Relaxed structures: HfZrAg

In HfZrAg, every Hf atom was replaced by Ti or Nb. Each began in the structure of HfZrAg, and the atoms and the lattice relaxed within its symmetry.

HfZrAg (I4mm), relaxed in optPBE-vdW (VASP):
{"group": "I4mm", "cell": {"a": 3.246, "c": 12.062}, "sites": [["Ag", "2a", 0, 0, 0.3402], ["Hf", "2a", 0, 0, 0.0001], ["Zr", "2a", 0, 0, 0.6708]]}

HfZrAg (I4mm), relaxed in r2SCAN+SOC (our DFT code):
{"group": "I4mm", "cell": {"a": 3.235, "c": 11.956}, "sites": [["Ag", "2a", 0, 0, 0.3411], ["Hf", "2a", 0, 0, 0.9987], ["Zr", "2a", 0, 0, 0.6713]]}

HfZrAg (I4mm), relaxed in optB88-vdW (CP2K):
{"group": "I4mm", "cell": {"a": 3.242, "c": 12.057}, "sites": [["Ag", "2a", 0, 0, 0.3407], ["Hf", "2a", 0, 0, 0.9999], ["Zr", "2a", 0, 0, 0.6705]]}

TiZrAg (I4mm), relaxed in optPBE-vdW (VASP):
{"group": "I4mm", "cell": {"a": 3.135, "c": 11.881}, "sites": [["Ag", "2a", 0, 0, 0.3473], ["Ti", "2a", 0, 0, 0.9993], ["Zr", "2a", 0, 0, 0.6645]]}

TiZrAg (I4mm), relaxed in LDA (VASP):
{"group": "I4mm", "cell": {"a": 3.052, "c": 11.592}, "sites": [["Ag", "2a", 0, 0, 0.3482], ["Ti", "2a", 0, 0, 0.9973], ["Zr", "2a", 0, 0, 0.6655]]}

TiZrAg (I4mm), relaxed in optB88-vdW (CP2K):
{"group": "I4mm", "cell": {"a": 3.123, "c": 11.927}, "sites": [["Ag", "2a", 0, 0, 0.3476], ["Ti", "2a", 0, 0, 0.9994], ["Zr", "2a", 0, 0, 0.6641]]}

NbZrAg (I4mm), relaxed in PBEsol (our DFT code):
{"group": "I4mm", "cell": {"a": 2.873, "c": 13.45}, "sites": [["Ag", "2a", 0, 0, 0.3405], ["Nb", "2a", 0, 0, 0.0011], ["Zr", "2a", 0, 0, 0.6695]]}

NbZrAg (I4mm), relaxed in optPBE-vdW (VASP):
{"group": "I4mm", "cell": {"a": 2.928, "c": 13.634}, "sites": [["Ag", "2a", 0, 0, 0.3404], ["Nb", "2a", 0, 0, 0.0023], ["Zr", "2a", 0, 0, 0.6685]]}

NbZrAg (I4mm), relaxed in LDA (VASP):
{"group": "I4mm", "cell": {"a": 2.835, "c": 13.417}, "sites": [["Ag", "2a", 0, 0, 0.3404], ["Nb", "2a", 0, 0, 0.0004], ["Zr", "2a", 0, 0, 0.6703]]}

NbZrAg (I4mm), relaxed in r2SCAN+SOC (our DFT code):
{"group": "I4mm", "cell": {"a": 2.916, "c": 13.524}, "sites": [["Ag", "2a", 0, 0, 0.3406], ["Nb", "2a", 0, 0, 0.0018], ["Zr", "2a", 0, 0, 0.6687]]}

NbZrAg (I4mm), relaxed in optB88-vdW (CP2K):
{"group": "I4mm", "cell": {"a": 2.914, "c": 13.763}, "sites": [["Ag", "2a", 0, 0, 0.3401], ["Nb", "2a", 0, 0, 0.0025], ["Zr", "2a", 0, 0, 0.6686]]}

NbZrAg (I4mm), held on the lattice of HfZrAg, relaxed in r2SCAN (our DFT code):
{"group": "I4mm", "cell": {"a": 3.234, "c": 11.982}, "sites": [["Ag", "2a", 0, 0, 0.3435], ["Nb", "2a", 0, 0, 0.9974], ["Zr", "2a", 0, 0, 0.6702]]}

NbZrAg (I4mm), held on the lattice of HfZrAg, relaxed in PBEsol (our DFT code):
{"group": "I4mm", "cell": {"a": 3.199, "c": 11.874}, "sites": [["Ag", "2a", 0, 0, 0.3432], ["Nb", "2a", 0, 0, 0.9974], ["Zr", "2a", 0, 0, 0.6705]]}

NbZrAg (I4mm), held on the lattice of HfZrAg, relaxed in optPBE-vdW (VASP):
{"group": "I4mm", "cell": {"a": 3.246, "c": 12.065}, "sites": [["Ag", "2a", 0, 0, 0.3427], ["Nb", "2a", 0, 0, 0.999], ["Zr", "2a", 0, 0, 0.6693]]}

NbZrAg (I4mm), held on the lattice of HfZrAg, relaxed in LDA (VASP):
{"group": "I4mm", "cell": {"a": 3.166, "c": 11.762}, "sites": [["Ag", "2a", 0, 0, 0.3431], ["Nb", "2a", 0, 0, 0.9968], ["Zr", "2a", 0, 0, 0.6712]]}

NbZrAg (I4mm), held on the lattice of HfZrAg, relaxed in r2SCAN+SOC (our DFT code):
{"group": "I4mm", "cell": {"a": 3.235, "c": 11.956}, "sites": [["Ag", "2a", 0, 0, 0.3435], ["Nb", "2a", 0, 0, 0.9973], ["Zr", "2a", 0, 0, 0.6703]]}

NbZrAg (I4mm), held on the lattice of HfZrAg, relaxed in optB88-vdW (CP2K):
{"group": "I4mm", "cell": {"a": 3.242, "c": 12.059}, "sites": [["Ag", "2a", 0, 0, 0.3423], ["Nb", "2a", 0, 0, 0.9995], ["Zr", "2a", 0, 0, 0.6693]]}
